Relaxed structures: ScRuIn

The outermost plane of In on both faces of a (10-10) film of ScRuIn was replaced by Si, Ge or Cd. The film has 15 atoms in its cell. They relaxed, at the in-plane lattice that an earlier step gave it.

A (10-10) film of ScRuIn, about 11 Å thick (on the ordered crystal's own axes), relaxed in PBEsol:
15
Lattice="7.564 0 0 0 3.305 0 0 0 22.4019" pbc="T T F"
In 6.417 1.652 6.371
Ru 3.824 1.652 7.078
Sc 1.573 0 7.284
Sc 5.135 0 8.703
Ru 0.035 1.652 8.868
In 2.666 1.652 9.48
Sc 0.772 0 11.201
Ru 3.887 0 11.201
In 5.99 1.652 11.201
In 2.666 1.652 12.922
Ru 0.035 1.652 13.534
Sc 5.135 0 13.699
Sc 1.573 0 15.118
Ru 3.824 1.652 15.324
In 6.417 1.652 16.031

A (10-10) film of ScRuIn, about 11 Å thick (on the ordered crystal's own axes), relaxed in r2SCAN:
15
Lattice="7.564 0 0 0 3.305 0 0 0 22.4019" pbc="T T F"
In 6.425 1.652 6.292
Ru 3.829 1.652 7.02
Sc 1.565 0 7.219
Sc 5.154 0 8.664
Ru 0.022 1.652 8.83
In 2.671 1.652 9.438
Sc 0.787 0 11.201
Ru 3.856 0 11.201
In 5.977 1.652 11.201
In 2.671 1.652 12.964
Ru 0.022 1.652 13.572
Sc 5.154 0 13.738
Sc 1.565 0 15.183
Ru 3.829 1.652 15.382
In 6.425 1.652 16.11

A (10-10) film of ScRuIn, about 11 Å thick (on the ordered crystal's own axes), with Si for the outermost In, relaxed in PBEsol:
15
Lattice="7.564 0 0 0 3.305 0 0 0 22.6621" pbc="T T F"
Si 6.298 1.652 6.961
Ru 4 1.652 7.143
Sc 1.44 0 7.39
Sc 5.136 0 8.873
Ru 0.023 1.652 8.895
In 2.702 1.652 9.519
Sc 0.874 0 11.331
Ru 3.851 0 11.331
In 6.03 1.652 11.331
In 2.702 1.652 13.143
Sc 5.136 0 13.789
Ru 0.023 1.652 13.767
Sc 1.44 0 15.272
Ru 4 1.652 15.519
Si 6.298 1.652 15.701

A (10-10) film of ScRuIn, about 11 Å thick (on the ordered crystal's own axes), with Si for the outermost In, relaxed in r2SCAN:
15
Lattice="7.564 0 0 0 3.305 0 0 0 22.6621" pbc="T T F"
Si 6.298 1.652 6.899
Ru 3.999 1.652 7.085
Sc 1.438 0 7.324
Sc 5.148 0 8.836
Ru 0.013 1.652 8.835
In 2.705 1.652 9.484
Sc 0.894 0 11.331
Ru 3.832 0 11.331
In 6.026 1.652 11.331
In 2.705 1.652 13.178
Sc 5.148 0 13.826
Ru 0.013 1.652 13.827
Sc 1.438 0 15.338
Ru 3.999 1.652 15.577
Si 6.298 1.652 15.763

A (10-10) film of ScRuIn, about 11 Å thick (on the ordered crystal's own axes), with Ge for the outermost In, relaxed in PBEsol:
15
Lattice="7.564 0 0 0 3.305 0 0 0 22.6621" pbc="T T F"
Ge 6.319 1.652 6.82
Ru 3.928 1.652 7.172
Sc 1.49 0 7.401
Sc 5.142 0 8.86
Ru 0.027 1.652 8.909
In 2.69 1.652 9.559
Sc 0.847 0 11.331
Ru 3.884 0 11.331
In 6.034 1.652 11.331
In 2.69 1.652 13.103
Sc 5.142 0 13.802
Ru 0.027 1.652 13.753
Sc 1.49 0 15.262
Ru 3.928 1.652 15.49
Ge 6.319 1.652 15.842

A (10-10) film of ScRuIn, about 11 Å thick (on the ordered crystal's own axes), with Ge for the outermost In, relaxed in r2SCAN:
15
Lattice="7.564 0 0 0 3.305 0 0 0 22.6621" pbc="T T F"
Ge 6.323 1.652 6.756
Ru 3.926 1.652 7.114
Sc 1.48 0 7.332
Sc 5.157 0 8.82
Ru 0.016 1.652 8.855
In 2.694 1.652 9.521
Sc 0.867 0 11.331
Ru 3.865 0 11.331
In 6.029 1.652 11.331
In 2.694 1.652 13.141
Sc 5.157 0 13.842
Ru 0.016 1.652 13.807
Sc 1.48 0 15.33
Ru 3.926 1.652 15.548
Ge 6.323 1.652 15.907

A (10-10) film of ScRuIn, about 11 Å thick (on the ordered crystal's own axes), with Cd for the outermost In, relaxed in PBEsol:
15
Lattice="7.564 0 0 0 3.305 0 0 0 22.6621" pbc="T T F"
Cd 6.452 1.652 6.501
Ru 3.757 1.652 7.184
Sc 1.532 0 7.444
Sc 5.143 0 8.74
Ru 0.031 1.652 9.038
In 2.694 1.652 9.604
Sc 0.833 0 11.331
Ru 3.905 0 11.331
In 5.997 1.652 11.331
In 2.694 1.652 13.059
Ru 0.031 1.652 13.624
Sc 5.143 0 13.922
Sc 1.532 0 15.218
Ru 3.757 1.652 15.478
Cd 6.452 1.652 16.161

A (10-10) film of ScRuIn, about 11 Å thick (on the ordered crystal's own axes), with Cd for the outermost In, relaxed in r2SCAN:
15
Lattice="7.564 0 0 0 3.305 0 0 0 22.6621" pbc="T T F"
Cd 6.468 1.652 6.414
Ru 3.762 1.652 7.122
Sc 1.529 0 7.386
Sc 5.159 0 8.695
Ru 0.012 1.652 9.005
In 2.701 1.652 9.56
Sc 0.846 0 11.331
Ru 3.868 0 11.331
In 5.978 1.652 11.331
In 2.701 1.652 13.102
Ru 0.012 1.652 13.657
Sc 5.159 0 13.967
Sc 1.529 0 15.276
Ru 3.762 1.652 15.54
Cd 6.468 1.652 16.248
